Computed properties of TaMoN2 (P-6m2)

This crystal was modelled from TaNbN2 (P-6m2; itself made from TaN by substitution) by replacing Nb by Mo.

How was it computed?
Structure relaxed by PBEsol in the program VASP. Relaxed separately: the machine-learned potential PET-OMat-S and SCAN (VASP).

Computing times, on virtual CPUs of a shared server
Method | k-points | One run
PBEsol (VASP) | 14×14×6 | 32 s on 1 CPU
SCAN (VASP) | 14×14×6 | 3.2 min on 2 CPUs
PET-OMat-S | n/a | under 1 s on 1 CPU
One run is the wall time to compute the 4-atom cell from scratch, at fixed geometry with those k-points, plus any analysis of its bands, orbitals and charges, which differs between methods.

The density of states is a broadened average over interpolated bands, and can be 20% or more from the value at the Fermi level itself. The Fermi velocity is from interpolated bands, which at times puts it 10 to 20% too low.

Where are the atoms?
The crystal is hexagonal (P-6m2). Its primitive cell in POSCAR format:
TaMoN2
1.0
1.4461 2.5046 0
-2.8921 0 0
0 0 5.6906
N Mo Ta
2 1 1
Direct
0.3333 0.6667 0.7509
0.3333 0.6667 0.2491
0 0 0
0 0 0.5

What does the calculation predict?
Property | Method and value
Formation energy (eV/atom) | PBEsol gives −0.900, PET-OMat-S gives −0.771, SCAN gives −0.800
Volume per atom (Å³) | PBEsol gives 10.31, PET-OMat-S gives 10.56, SCAN gives 10.39
Bulk modulus (GPa) | PET-OMat-S gives 353
Density of states at E_F (states/eV per atom) | PBEsol gives 0.44, SCAN gives 0.44
Highest phonon at Γ (cm⁻¹) | PBEsol gives 583, PET-OMat-S gives 603
Mean Fermi velocity (10⁵ m/s) | PBEsol gives 4.9, SCAN gives 4.8

It has no band gap in PBEsol, and the states at the Fermi level are mainly Mo d and Ta d.

What is known of its stability?
At 0 K, PBEsol finds no imaginary vibration at the zone centre.